Relaxed structures: HfZrTi2Si8

One point defect at a time was put into HfZrTi2Si8: Si vacancy (site 6 of 8); Si vacancy (site 8 of 8); Ti vacancy (site 2 of 2). The perfect cell has 24 atoms. Its lattice was held, and the atoms relaxed.

A neutral Si vacancy (site 6 of 8) in HfZrTi2Si8 (Pm), 24-atom cell, relaxed in r2SCAN (VASP):
23
Lattice="0 7.2169 0 -1.8161 0 6.9823 7.3228 3.6085 0.0549" pbc="T T T"
Ti 1.42 1.848 0.404
Ti 1.42 5.369 0.404
Si 3.365 3.608 0.905
Si 3.338 7.217 0.869
Si 6.066 5.442 1.659
Si 6.066 8.992 1.659
Si 0.326 3.608 1.898
Si 0.277 7.217 1.869
Si 3.012 5.42 2.637
Si 3.012 9.014 2.637
Ti 4.977 3.608 3.138
Ti 4.964 7.217 3.216
Hf 0.51 1.825 3.828
Hf 0.51 5.392 3.828
Si 2.548 3.608 4.362
Si 2.508 7.217 4.379
Si 5.438 5.257 5.117
Si 5.438 9.177 5.117
Si -0.663 3.608 5.447
Si 1.993 1.784 6.133
Si 1.993 5.433 6.133
Zr 4.089 7.217 6.621
Zr 4.049 3.608 6.689

A neutral Si vacancy (site 6 of 8) in HfZrTi2Si8 (Pm), 24-atom cell, relaxed in PBEsol (VASP):
23
Lattice="0 7.2037 0 -1.8126 0 6.9668 7.2 3.6018 0.0266" pbc="T T T"
Ti 1.382 1.833 0.392
Ti 1.382 5.37 0.392
Si 3.3 3.602 0.888
Si 3.283 7.204 0.857
Si 5.931 5.432 1.623
Si 5.931 8.975 1.623
Si 0.361 3.602 1.901
Si 0.298 7.204 1.864
Si 2.955 5.412 2.616
Si 2.955 8.995 2.616
Ti 4.89 3.602 3.105
Ti 4.884 7.204 3.189
Hf 0.471 1.806 3.814
Hf 0.471 5.398 3.814
Si 2.488 3.602 4.339
Si 2.459 7.204 4.357
Si 5.281 5.263 5.065
Si 5.281 9.144 5.065
Si -0.626 3.602 5.45
Si 1.938 1.78 6.109
Si 1.938 5.424 6.109
Zr 4.014 7.204 6.593
Zr 3.967 3.602 6.656

A neutral Si vacancy (site 8 of 8) in HfZrTi2Si8 (Pm), 24-atom cell, relaxed in r2SCAN (VASP):
23
Lattice="0 7.2169 0 -1.8161 0 6.9823 7.3228 3.6085 0.0549" pbc="T T T"
Ti 1.409 1.804 0.379
Ti 1.409 5.413 0.379
Si 3.374 3.608 0.932
Si 3.378 7.217 0.916
Si 6.15 5.388 1.66
Si 6.15 9.046 1.66
Si 0.32 3.608 1.887
Si 0.426 7.217 1.964
Si 3.027 5.441 2.68
Si 3.027 8.993 2.68
Ti 4.986 3.608 3.149
Ti 5.012 7.217 3.074
Hf 0.518 1.847 3.866
Hf 0.518 5.37 3.866
Si 2.569 3.608 4.361
Si 5.181 5.426 4.995
Si 5.181 9.007 4.995
Si -0.638 3.608 5.482
Si -0.589 7.217 5.453
Si 1.997 1.81 6.172
Si 1.997 5.407 6.172
Zr 4.084 3.608 6.666
Zr 4.032 7.217 6.692

A neutral Si vacancy (site 8 of 8) in HfZrTi2Si8 (Pm), 24-atom cell, relaxed in PBEsol (VASP):
23
Lattice="0 7.2037 0 -1.8126 0 6.9668 7.2 3.6018 0.0266" pbc="T T T"
Ti 1.373 1.802 0.371
Ti 1.373 5.402 0.371
Si 3.311 3.602 0.922
Si 3.317 7.204 0.898
Si 6.001 5.381 1.621
Si 6.001 9.027 1.621
Si 0.333 3.602 1.886
Si 0.433 7.204 1.951
Si 2.97 5.449 2.674
Si 2.97 8.959 2.674
Ti 4.905 3.602 3.124
Ti 4.93 7.204 3.058
Hf 0.482 1.833 3.846
Hf 0.482 5.37 3.846
Si 2.51 3.602 4.335
Si 5.041 5.417 4.948
Si 5.041 8.99 4.948
Si -0.613 3.602 5.478
Si -0.574 7.204 5.455
Si 1.947 1.799 6.135
Si 1.947 5.405 6.135
Zr 4.006 3.602 6.631
Zr 3.956 7.204 6.649

A neutral Ti vacancy (site 2 of 2) in HfZrTi2Si8 (Pm), 24-atom cell, relaxed in r2SCAN (VASP):
23
Lattice="0 7.2169 0 -1.8161 0 6.9823 7.3228 3.6085 0.0549" pbc="T T T"
Ti 1.46 1.819 0.397
Ti 1.46 5.398 0.397
Si 3.389 3.608 0.915
Si 3.377 7.217 0.907
Si 6.016 5.472 1.75
Si 6.016 8.961 1.75
Si 0.289 3.608 1.927
Si 0.249 7.217 1.868
Si 3.085 5.439 2.644
Si 3.085 8.995 2.644
Ti 4.995 3.608 3.171
Hf 0.545 1.772 3.857
Hf 0.545 5.445 3.857
Si 2.56 3.608 4.36
Si 2.607 7.217 4.367
Si 5.213 5.468 4.939
Si 5.213 8.966 4.939
Si -0.608 3.608 5.448
Si -0.661 7.217 5.484
Si 2.028 1.805 6.159
Si 2.028 5.412 6.159
Zr 4.111 3.608 6.673
Zr 4.098 7.217 6.674

A neutral Ti vacancy (site 2 of 2) in HfZrTi2Si8 (Pm), 24-atom cell, relaxed in PBEsol (VASP):
23
Lattice="0 7.2037 0 -1.8126 0 6.9668 7.2 3.6018 0.0266" pbc="T T T"
Ti 1.423 1.809 0.389
Ti 1.423 5.395 0.389
Si 3.324 3.602 0.898
Si 3.325 7.204 0.89
Si 5.857 5.476 1.718
Si 5.857 8.931 1.718
Si 0.316 3.602 1.921
Si 0.254 7.204 1.865
Si 3.036 5.431 2.625
Si 3.036 8.976 2.625
Ti 4.911 3.602 3.145
Hf 0.512 1.768 3.838
Hf 0.512 5.435 3.838
Si 2.505 3.602 4.337
Si 2.56 7.204 4.342
Si 5.068 5.466 4.886
Si 5.068 8.941 4.886
Si -0.584 3.602 5.449
Si -0.643 7.204 5.479
Si 1.976 1.803 6.134
Si 1.976 5.401 6.134
Zr 4.032 3.602 6.64
Zr 4.021 7.204 6.642
